Relaxed structures: GaTaO4

Films of GaTaO4 with (100) faces were cut to different thicknesses. Each has the bulk's composition, and bare surfaces. Indices refer to the conventional cell of the ordered crystal (C2/m). The in-plane lattice was held at the bulk's, and all atoms relaxed.

GaTaO4 (C2/m), relaxed in HSE06 (VASP):
{"group": "C2/m", "cell": {"a": 12.53, "b": 3.75, "c": 6.685, "beta": 107.02}, "sites": [["Ga", "4i", 0.0933, 0, 0.1965], ["O", "4i", 0.0647, 0, 0.8822], ["O", "4i", 0.126, 0, 0.4944], ["O", "4i", 0.1455, 0.5, 0.208], ["O", "4i", 0.2273, 0.5, 0.8473], ["Ta", "4i", 0.1912, 0, 0.7707]]}

GaTaO4 (C2/m), relaxed in PBEsol (VASP):
{"group": "C2/m", "cell": {"a": 12.561, "b": 3.759, "c": 6.672, "beta": 107.04}, "sites": [["Ga", "4i", 0.0932, 0, 0.1965], ["O", "4i", 0.065, 0, 0.8827], ["O", "4i", 0.1255, 0, 0.4939], ["O", "4i", 0.1449, 0.5, 0.2078], ["O", "4i", 0.2281, 0.5, 0.8493], ["Ta", "4i", 0.1921, 0, 0.7723]]}

GaTaO4 (C2/m), relaxed in r2SCAN (VASP):
{"group": "C2/m", "cell": {"a": 12.516, "b": 3.761, "c": 6.693, "beta": 106.87}, "sites": [["Ga", "4i", 0.0938, 0, 0.1947], ["O", "4i", 0.0648, 0, 0.8818], ["O", "4i", 0.126, 0, 0.4923], ["O", "4i", 0.1442, 0.5, 0.2066], ["O", "4i", 0.2281, 0.5, 0.8458], ["Ta", "4i", 0.1913, 0, 0.7691]]}

The (100) surface of GaTaO4 (C2/m), 6.0 Å film, relaxed in HSE06 (VASP):
12
Lattice="3.7503 0 0 0 6.6852 0 0 0 18.4732" pbc="T T F"
O 0 0.18 6.272
Ta 1.875 0.297 6.951
O 1.875 1.885 7.681
O 0 3.932 7.656
Ga 1.875 3.777 8.086
O 1.875 5.908 8.415
O 1.875 3.772 10.058
Ga 1.875 5.903 10.387
O 1.875 1.109 10.792
O 0 5.747 10.817
Ta 1.875 2.697 11.522
O 0 2.815 12.201

The (100) surface of GaTaO4 (C2/m), 6.0 Å film, relaxed in PBEsol (VASP):
12
Lattice="3.7587 0 0 0 6.6717 0 0 0 18.4732" pbc="T T F"
O 0 0.19 6.275
Ta 1.879 0.3 6.947
O 0 3.932 7.645
O 1.879 1.891 7.701
Ga 1.879 3.785 8.079
O 1.879 5.885 8.417
O 1.879 3.775 10.057
Ga 1.879 5.875 10.394
O 1.879 1.098 10.772
O 0 5.728 10.828
Ta 1.879 2.689 11.526
O 0 2.798 12.198

The (100) surface of GaTaO4 (C2/m), 6.0 Å film, relaxed in r2SCAN (VASP):
12
Lattice="3.7616 0 0 0 6.6944 0 0 0 18.4732" pbc="T T F"
O 0 0.216 6.297
Ta 1.881 0.321 6.977
O 0 3.947 7.638
O 1.881 1.899 7.75
Ga 1.881 3.806 8.075
O 1.881 5.899 8.422
O 1.881 3.794 10.051
Ga 1.881 5.888 10.398
O 1.881 1.1 10.723
O 0 5.746 10.835
Ta 1.881 2.677 11.496
O 0 2.783 12.176

The (100) surface of GaTaO4 (C2/m), 12.0 Å film, relaxed in HSE06 (VASP):
24
Lattice="3.7503 0 0 0 6.6852 0 0 0 24.475" pbc="T T F"
O 0 0.135 6.279
Ta 1.875 0.27 6.948
O 1.875 1.892 7.596
O 0 3.964 7.669
Ga 1.875 3.75 8.102
O 1.875 5.952 8.461
O 1.875 3.824 10.025
Ga 1.875 5.784 10.39
O 1.875 0.993 10.719
O 0 5.7 11
Ta 1.875 2.597 11.513
O 0 2.963 11.969
O 1.875 4.871 12.506
Ta 0 5.237 12.962
O 1.875 2.134 13.475
O 0 0.156 13.756
Ga 0 2.051 14.085
O 0 4.01 14.45
O 0 1.883 16.014
Ga 0 4.084 16.373
O 1.875 3.871 16.806
O 0 5.942 16.879
Ta 0 0.879 17.527
O 1.875 1.014 18.196

The (100) surface of GaTaO4 (C2/m), 12.0 Å film, relaxed in PBEsol (VASP):
24
Lattice="3.7587 0 0 0 6.6717 0 0 0 24.475" pbc="T T F"
O 0 0.139 6.264
Ta 1.879 0.27 6.928
O 1.879 1.903 7.586
O 0 3.969 7.665
Ga 1.879 3.761 8.093
O 1.879 5.935 8.451
O 1.879 3.825 10.021
Ga 1.879 5.779 10.385
O 1.879 0.996 10.702
O 0 5.695 10.993
Ta 1.879 2.602 11.52
O 0 2.97 11.978
O 1.879 4.849 12.497
Ta 0 5.217 12.955
O 1.879 2.124 13.482
O 0 0.151 13.773
Ga 0 2.04 14.09
O 0 3.993 14.454
O 0 1.883 16.024
Ga 0 4.058 16.382
O 1.879 3.849 16.81
O 0 5.916 16.889
Ta 0 0.877 17.547
O 1.879 1.008 18.211

The (100) surface of GaTaO4 (C2/m), 12.0 Å film, relaxed in r2SCAN (VASP):
24
Lattice="3.7616 0 0 0 6.6944 0 0 0 24.475" pbc="T T F"
O 0 0.153 6.298
Ta 1.881 0.278 6.971
O 1.881 1.892 7.66
O 0 3.965 7.669
Ga 1.881 3.768 8.102
O 1.881 5.929 8.469
O 1.881 3.819 10.028
Ga 1.881 5.772 10.405
O 1.881 0.975 10.717
O 0 5.7 10.988
Ta 1.881 2.586 11.513
O 0 2.952 11.978
O 1.881 4.893 12.497
Ta 0 5.259 12.962
O 1.881 2.146 13.487
O 0 0.176 13.758
Ga 0 2.073 14.07
O 0 4.026 14.447
O 0 1.916 16.006
Ga 0 4.077 16.373
O 1.881 3.88 16.806
O 0 5.953 16.815
Ta 0 0.873 17.504
O 1.881 0.997 18.177

The (100) surface of GaTaO4 (C2/m), 18.0 Å film, relaxed in HSE06 (VASP):
36
Lattice="3.7503 0 0 0 6.6852 0 0 0 30.4769" pbc="T T F"
O 0 0.126 6.28
Ta 1.875 0.263 6.949
O 1.875 1.886 7.595
O 0 3.954 7.681
Ga 1.875 3.741 8.114
O 1.875 5.947 8.464
O 1.875 3.821 10.035
Ga 1.875 5.781 10.39
O 1.875 0.988 10.73
O 0 5.695 10.999
Ta 1.875 2.593 11.526
O 0 2.967 11.976
O 1.875 4.86 12.516
Ta 0 5.23 12.958
O 1.875 2.138 13.487
O 0 0.152 13.736
Ga 0 2.028 14.11
O 0 4.021 14.47
O 0 1.968 16.007
Ga 0 3.961 16.366
O 0 5.837 16.74
O 1.875 3.851 16.989
Ta 0 0.759 17.519
O 1.875 1.129 17.961
O 0 3.022 18.501
Ta 1.875 3.396 18.951
O 0 0.294 19.478
O 1.875 5.001 19.747
Ga 1.875 0.208 20.087
O 1.875 2.168 20.442
O 1.875 0.042 22.013
Ga 1.875 2.248 22.363
O 0 2.035 22.796
O 1.875 4.103 22.882
Ta 1.875 5.726 23.527
O 0 5.863 24.197

The (100) surface of GaTaO4 (C2/m), 18.0 Å film, relaxed in PBEsol (VASP):
36
Lattice="3.7587 0 0 0 6.6717 0 0 0 30.4769" pbc="T T F"
O 0 0.133 6.255
Ta 1.879 0.266 6.918
O 1.879 1.9 7.572
O 0 3.964 7.667
Ga 1.879 3.754 8.094
O 1.879 5.935 8.443
O 1.879 3.824 10.021
Ga 1.879 5.779 10.374
O 1.879 0.993 10.708
O 0 5.691 10.981
Ta 1.879 2.601 11.525
O 0 2.977 11.976
O 1.879 4.842 12.497
Ta 0 5.214 12.94
O 1.879 2.135 13.487
O 0 0.154 13.738
Ga 0 2.025 14.109
O 0 4.012 14.464
O 0 1.965 16.013
Ga 0 3.952 16.368
O 0 5.823 16.739
O 1.879 3.842 16.99
Ta 0 0.763 17.537
O 1.879 1.135 17.979
O 0 3 18.501
Ta 1.879 3.376 18.952
O 0 0.286 19.496
O 1.879 4.984 19.769
Ga 1.879 0.198 20.103
O 1.879 2.153 20.456
O 1.879 0.042 22.034
Ga 1.879 2.223 22.383
O 0 2.013 22.81
O 1.879 4.077 22.905
Ta 1.879 5.711 23.559
O 0 5.844 24.222

The (100) surface of GaTaO4 (C2/m), 18.0 Å film, relaxed in r2SCAN (VASP):
36
Lattice="3.7616 0 0 0 6.6944 0 0 0 30.4769" pbc="T T F"
O 0 0.156 6.3
Ta 1.881 0.279 6.972
O 1.881 1.892 7.664
O 0 3.967 7.677
Ga 1.881 3.768 8.112
O 1.881 5.929 8.47
O 1.881 3.817 10.038
Ga 1.881 5.771 10.401
O 1.881 0.97 10.729
O 0 5.693 10.99
Ta 1.881 2.581 11.528
O 0 2.956 11.985
O 1.881 4.875 12.51
Ta 0 5.242 12.961
O 1.881 2.141 13.5
O 0 0.161 13.744
Ga 0 2.04 14.104
O 0 4.026 14.47
O 0 1.971 16.007
Ga 0 3.957 16.373
O 0 5.837 16.733
O 1.881 3.856 16.977
Ta 0 0.755 17.516
O 1.881 1.123 17.966
O 0 3.042 18.491
Ta 1.881 3.416 18.949
O 0 0.304 19.487
O 1.881 5.027 19.748
Ga 1.881 0.226 20.075
O 1.881 2.181 20.439
O 1.881 0.068 22.007
Ga 1.881 2.23 22.365
O 0 2.03 22.8
O 1.881 4.105 22.812
Ta 1.881 5.718 23.504
O 0 5.841 24.177
